Relaxed structures: HfTaSi4

Shear strain was applied to HfTaSi4 between [100] and [010]. The strain is the decrease of the right angle between them, in hundredths of a radian. Indices refer to the conventional cell of the ordered crystal (F222). Only the atoms relaxed in the strained cells.

HfTaSi4 (F222), +1.2% shear strain between [100] and [010], relaxed in PBE (VASP):
{"group": "C2", "cell": {"a": 4.939, "b": 8.789, "c": 4.886, "beta": 119.67}, "sites": [["Hf", "2b", 0, 0.7492, 0.5], ["Si", "4c", 0.1512, 0.25, 0.8051], ["Si", "4c", 0.1545, 0.9999, 0.3105], ["Ta", "2a", 0, 0.5009, 0]]}

HfTaSi4 (F222), +2.4% shear strain between [100] and [010], relaxed in PBE (VASP):
{"group": "C2", "cell": {"a": 4.939, "b": 8.789, "c": 4.86, "beta": 119.16}, "sites": [["Hf", "2b", 0, 0.7484, 0.5], ["Si", "4c", 0.1498, 0.25, 0.8051], ["Si", "4c", 0.1538, 0.9999, 0.3104], ["Ta", "2a", 0, 0.5018, 0]]}

HfTaSi4 (F222), +3.6% shear strain between [100] and [010], relaxed in PBE (VASP):
{"group": "C2", "cell": {"a": 4.94, "b": 8.789, "c": 4.835, "beta": 118.64}, "sites": [["Hf", "2b", 0, 0.7475, 0.5], ["Si", "4c", 0.1485, 0.2501, 0.805], ["Si", "4c", 0.1531, 0.9998, 0.3103], ["Ta", "2a", 0, 0.5027, 0]]}
